Relaxed structures: ScS

The amount of Se in ScS was varied, by putting it in place of one S atom in cells of 54, 32 and 16 atoms. In each cell the atoms and the lattice relaxed.

ScS (Fm-3m), relaxed in r2SCAN-L (VASP):
{"group": "Fm-3m", "cell": {"a": 5.202}, "sites": [["S", "4b", 0, 0, 0.5], ["Sc", "4a", 0, 0, 0]]}

ScS (Fm-3m), relaxed in LAK (VASP):
{"group": "Fm-3m", "cell": {"a": 5.267}, "sites": [["S", "4b", 0, 0, 0.5], ["Sc", "4a", 0, 0, 0]]}

ScS (Fm-3m), relaxed in optB88-vdW (SIESTA):
{"group": "Fm-3m", "cell": {"a": 5.223}, "sites": [["S", "4b", 0, 0, 0.5], ["Sc", "4a", 0, 0, 0]]}

Se substituting for S in ScS (Fm-3m), 3.7% Se, relaxed in r2SCAN (our DFT code) (doubtful: the k-mesh, or the interpolation on it, may be too coarse):
{"group": "Fm-3m", "cell": {"a": 15.652}, "sites": [["S", "24e", 0, 0, 0.1647], ["S", "32f", 0.1667, 0.1667, 0.1667], ["S", "48i", 0, 0.1665, 0.3335], ["Sc", "4a", 0, 0, 0], ["Sc", "24e", 0, 0, 0.327], ["Sc", "32f", 0.1665, 0.1665, 0.3335], ["Sc", "48h", 0, 0.1672, 0.1672], ["Se", "4b", 0, 0, 0.5]]}

Se substituting for S in ScS (Fm-3m), 3.7% Se, relaxed in PBEsol (our DFT code) (doubtful: the k-mesh, or the interpolation on it, may be too coarse):
{"group": "Fm-3m", "cell": {"a": 15.47}, "sites": [["S", "24e", 0, 0, 0.1646], ["S", "32f", 0.1667, 0.1667, 0.1667], ["S", "48i", 0, 0.1665, 0.3335], ["Sc", "4a", 0, 0, 0], ["Sc", "24e", 0, 0, 0.327], ["Sc", "32f", 0.1666, 0.1666, 0.3334], ["Sc", "48h", 0, 0.1671, 0.1671], ["Se", "4b", 0, 0, 0.5]]}

Se substituting for S in ScS (Fm-3m), 3.7% Se, relaxed in HSE06 (our DFT code) (doubtful: the k-mesh, or the interpolation on it, may be too coarse):
{"group": "Fm-3m", "cell": {"a": 15.582}, "sites": [["S", "24e", 0, 0, 0.1645], ["S", "32f", 0.1668, 0.1668, 0.1668], ["S", "48i", 0, 0.1665, 0.3335], ["Sc", "4a", 0, 0, 0], ["Sc", "24e", 0, 0, 0.3266], ["Sc", "32f", 0.1665, 0.1665, 0.3335], ["Sc", "48h", 0, 0.1672, 0.1672], ["Se", "4b", 0, 0, 0.5]]}

Se substituting for S in ScS (Fm-3m), 6.25% Se, relaxed in r2SCAN (our DFT code) (doubtful: the k-mesh, or the interpolation on it, may be too coarse):
{"group": "Im-3m", "cell": {"a": 10.454}, "sites": [["S", "6b", 0, 0, 0.5], ["S", "24h", 0, 0.2499, 0.2499], ["Sc", "8c", 0.25, 0.25, 0.25], ["Sc", "12d", 0, 0.25, 0.5], ["Sc", "12e", 0, 0, 0.2604], ["Se", "2a", 0, 0, 0]]}

Se substituting for S in ScS (Fm-3m), 6.25% Se, relaxed in PBEsol (our DFT code) (doubtful: the k-mesh, or the interpolation on it, may be too coarse):
{"group": "Im-3m", "cell": {"a": 10.329}, "sites": [["S", "6b", 0, 0, 0.5], ["S", "24h", 0, 0.2498, 0.2498], ["Sc", "8c", 0.25, 0.25, 0.25], ["Sc", "12d", 0, 0.25, 0.5], ["Sc", "12e", 0, 0, 0.2602], ["Se", "2a", 0, 0, 0]]}

Se substituting for S in ScS (Fm-3m), 6.25% Se, relaxed in HSE06 (our DFT code) (doubtful: the k-mesh, or the interpolation on it, may be too coarse):
{"group": "Im-3m", "cell": {"a": 10.407}, "sites": [["S", "6b", 0, 0, 0.5], ["S", "24h", 0, 0.2498, 0.2498], ["Sc", "8c", 0.25, 0.25, 0.25], ["Sc", "12d", 0, 0.25, 0.5], ["Sc", "12e", 0, 0, 0.2617], ["Se", "2a", 0, 0, 0]]}

Se substituting for S in ScS (Fm-3m), 12.5% Se, relaxed in r2SCAN (our DFT code):
{"group": "Fm-3m", "cell": {"a": 10.491}, "sites": [["S", "4a", 0, 0, 0], ["S", "24d", 0, 0.25, 0.25], ["Sc", "8c", 0.25, 0.25, 0.25], ["Sc", "24e", 0, 0, 0.2369], ["Se", "4b", 0, 0, 0.5]]}

Se substituting for S in ScS (Fm-3m), 12.5% Se, relaxed in PBEsol (our DFT code):
{"group": "Fm-3m", "cell": {"a": 10.365}, "sites": [["S", "4a", 0, 0, 0], ["S", "24d", 0, 0.25, 0.25], ["Sc", "8c", 0.25, 0.25, 0.25], ["Sc", "24e", 0, 0, 0.2378], ["Se", "4b", 0, 0, 0.5]]}

Se substituting for S in ScS (Fm-3m), 12.5% Se, relaxed in LDA (GPAW):
{"group": "Fm-3m", "cell": {"a": 10.258}, "sites": [["S", "4a", 0, 0, 0], ["S", "24d", 0, 0.25, 0.25], ["Sc", "8c", 0.25, 0.25, 0.25], ["Sc", "24e", 0, 0, 0.2384], ["Se", "4b", 0, 0, 0.5]]}

Se substituting for S in ScS (Fm-3m), 12.5% Se, relaxed in r2SCAN-L (VASP):
{"group": "Fm-3m", "cell": {"a": 10.479}, "sites": [["S", "4a", 0, 0, 0], ["S", "24d", 0, 0.25, 0.25], ["Sc", "8c", 0.25, 0.25, 0.25], ["Sc", "24e", 0, 0, 0.237], ["Se", "4b", 0, 0, 0.5]]}

Se substituting for S in ScS (Fm-3m), 12.5% Se, relaxed in LAK (VASP):
{"group": "Fm-3m", "cell": {"a": 10.611}, "sites": [["S", "4a", 0, 0, 0], ["S", "24d", 0, 0.25, 0.25], ["Sc", "8c", 0.25, 0.25, 0.25], ["Sc", "24e", 0, 0, 0.236], ["Se", "4b", 0, 0, 0.5]]}

Se substituting for S in ScS (Fm-3m), 12.5% Se, relaxed in HSE06 (our DFT code):
{"group": "Fm-3m", "cell": {"a": 10.456}, "sites": [["S", "4a", 0, 0, 0], ["S", "24d", 0, 0.25, 0.25], ["Sc", "8c", 0.25, 0.25, 0.25], ["Sc", "24e", 0, 0, 0.2334], ["Se", "4b", 0, 0, 0.5]]}

Se substituting for S in ScS (Fm-3m), 12.5% Se, relaxed in optB88-vdW (SIESTA):
{"group": "Fm-3m", "cell": {"a": 10.52}, "sites": [["S", "4a", 0, 0, 0], ["S", "24d", 0, 0.25, 0.25], ["Sc", "8c", 0.25, 0.25, 0.25], ["Sc", "24e", 0, 0, 0.2371], ["Se", "4b", 0, 0, 0.5]]}
